Relaxed structures: Y3C

In Y3C, a fraction x of the Y atoms was replaced by Sc. Every composition used one cell of 8 atoms with 6 of these sites, and the atoms and the lattice relaxed.

Y3C (Immm), relaxed in r2SCAN:
{"group": "Immm", "cell": {"a": 3.614, "b": 5.017, "c": 11.419}, "sites": [["C", "2d", 0, 0.5, 0], ["Y", "2a", 0, 0, 0], ["Y", "4i", 0, 0, 0.3521]]}

Y3C (Immm), relaxed in r2SCAN+SOC:
{"group": "Immm", "cell": {"a": 3.613, "b": 5.016, "c": 11.418}, "sites": [["C", "2d", 0, 0.5, 0], ["Y", "2a", 0, 0, 0], ["Y", "4i", 0, 0, 0.3521]]}

Y3C (started in Immm), relaxed in HSEsol:
{"group": "C2/m", "cell": {"a": 6.124, "b": 11.303, "c": 3.581, "beta": 125.74}, "sites": [["C", "2d", 0, 0.5, 0.5], ["Y", "2a", 0, 0, 0], ["Y", "4g", 0, 0.3519, 0]]}

Y3C (Immm), relaxed in HSE06:
{"group": "Immm", "cell": {"a": 3.617, "b": 5.008, "c": 11.398}, "sites": [["C", "2d", 0, 0.5, 0], ["Y", "2a", 0, 0, 0], ["Y", "4i", 0, 0, 0.3525]]}

Y2ScC (C2/c), relaxed in PBEsol (doubtful: it relaxed to a cell whose proportions differ from the given one's by over 8%):
{"group": "C2/c", "cell": {"a": 6.018, "b": 10.675, "c": 6.026, "beta": 110.9}, "sites": [["C", "4d", 0.25, 0.25, 0.5], ["Sc", "4e", 0, 0.109, 0.25], ["Y", "4e", 0, 0.2405, 0.75], ["Y", "4e", 0, 0.4103, 0.25]]}

Y2ScC (C2/c), relaxed in r2SCAN+SOC:
{"group": "C2/c", "cell": {"a": 6.097, "b": 10.849, "c": 6.111, "beta": 110.62}, "sites": [["C", "4d", 0.25, 0.25, 0.5], ["Sc", "4e", 0, 0.1111, 0.25], ["Y", "4e", 0, 0.2403, 0.75], ["Y", "4e", 0, 0.4086, 0.25]]}

Y2ScC (C2/c), relaxed in HSEsol:
{"group": "C2/c", "cell": {"a": 6.04, "b": 10.754, "c": 6.054, "beta": 110.57}, "sites": [["C", "4d", 0.25, 0.25, 0.5], ["Sc", "4e", 0, 0.1109, 0.25], ["Y", "4e", 0, 0.2409, 0.75], ["Y", "4e", 0, 0.4086, 0.25]]}

Y3Sc3C2 (C2), relaxed in r2SCAN+SOC:
{"group": "C2", "cell": {"a": 6.059, "b": 10.567, "c": 6.057, "beta": 111.49}, "sites": [["C", "4c", 0.2418, 0.4961, 0.2421], ["Sc", "2a", 0, 0.3505, 0], ["Sc", "2a", 0, 0.6451, 0], ["Sc", "2b", 0, 0.856, 0.5], ["Y", "2a", 0, 0.9914, 0], ["Y", "2b", 0, 0.1599, 0.5], ["Y", "2b", 0, 0.505, 0.5]]}

Y3Sc3C2 (C2), relaxed in HSEsol:
{"group": "C2", "cell": {"a": 6.003, "b": 10.473, "c": 6.001, "beta": 111.44}, "sites": [["C", "4c", 0.2412, 0.4961, 0.2418], ["Sc", "2a", 0, 0.35, 0], ["Sc", "2a", 0, 0.6454, 0], ["Sc", "2b", 0, 0.8557, 0.5], ["Y", "2a", 0, 0.9922, 0], ["Y", "2b", 0, 0.1596, 0.5], ["Y", "2b", 0, 0.5048, 0.5]]}

Y3Sc3C2 (C2), relaxed in HSE06:
{"group": "C2", "cell": {"a": 6.053, "b": 10.559, "c": 6.052, "beta": 111.33}, "sites": [["C", "4c", 0.2408, 0.4963, 0.2413], ["Sc", "2a", 0, 0.3508, 0], ["Sc", "2a", 0, 0.6446, 0], ["Sc", "2b", 0, 0.8566, 0.5], ["Y", "2a", 0, 0.9922, 0], ["Y", "2b", 0, 0.1588, 0.5], ["Y", "2b", 0, 0.5045, 0.5]]}

YSc5C2 (C2/m), relaxed in PBEsol (doubtful: it relaxed to a cell whose proportions differ from the given one's by over 8%):
{"group": "C2/m", "cell": {"a": 5.771, "b": 10.129, "c": 5.77, "beta": 110.91}, "sites": [["C", "4i", 0.24, 0.5, 0.262], ["Sc", "2d", 0, 0.5, 0.5], ["Sc", "4g", 0, 0.3477, 0], ["Sc", "4h", 0, 0.1532, 0.5], ["Y", "2a", 0, 0, 0]]}

YSc5C2 (C2/m), relaxed in r2SCAN+SOC:
{"group": "C2/m", "cell": {"a": 5.842, "b": 10.255, "c": 5.837, "beta": 110.62}, "sites": [["C", "4i", 0.2415, 0.5, 0.262], ["Sc", "2d", 0, 0.5, 0.5], ["Sc", "4g", 0, 0.3493, 0], ["Sc", "4h", 0, 0.1522, 0.5], ["Y", "2a", 0, 0, 0]]}

YSc5C2 (C2/m), relaxed in HSEsol:
{"group": "C2/m", "cell": {"a": 5.796, "b": 10.147, "c": 5.789, "beta": 110.47}, "sites": [["C", "4i", 0.2426, 0.5, 0.2625], ["Sc", "2d", 0, 0.5, 0.5], ["Sc", "4g", 0, 0.3497, 0], ["Sc", "4h", 0, 0.1525, 0.5], ["Y", "2a", 0, 0, 0]]}

Sc3C (Immm), relaxed in r2SCAN:
{"group": "Immm", "cell": {"a": 3.329, "b": 4.598, "c": 10.242}, "sites": [["C", "2d", 0, 0.5, 0], ["Sc", "2a", 0, 0, 0], ["Sc", "4i", 0, 0, 0.3489]]}

Sc3C (Immm), relaxed in PBEsol (doubtful: it relaxed to a cell whose proportions differ from the given one's by over 8%):
{"group": "Immm", "cell": {"a": 3.275, "b": 4.558, "c": 10.119}, "sites": [["C", "2d", 0, 0.5, 0], ["Sc", "2a", 0, 0, 0], ["Sc", "4i", 0, 0, 0.3473]]}

Sc3C (started in Immm), relaxed in r2SCAN+SOC:
{"group": "C2/m", "cell": {"a": 5.677, "b": 10.238, "c": 3.33, "beta": 125.91}, "sites": [["C", "2d", 0, 0.5, 0.5], ["Sc", "2a", 0, 0, 0], ["Sc", "4g", 0, 0.3488, 0]]}

Sc3C (started in Immm), relaxed in HSEsol:
{"group": "C2/m", "cell": {"a": 5.629, "b": 10.141, "c": 3.302, "beta": 125.89}, "sites": [["C", "2d", 0, 0.5, 0.5], ["Sc", "2a", 0, 0, 0], ["Sc", "4g", 0, 0.3487, 0]]}

Sc3C (started in Immm), relaxed in HSE06:
{"group": "C2/m", "cell": {"a": 5.67, "b": 10.241, "c": 3.333, "beta": 125.99}, "sites": [["C", "2d", 0, 0.5, 0.5], ["Sc", "2a", 0, 0, 0], ["Sc", "4g", 0, 0.3497, 0]]}
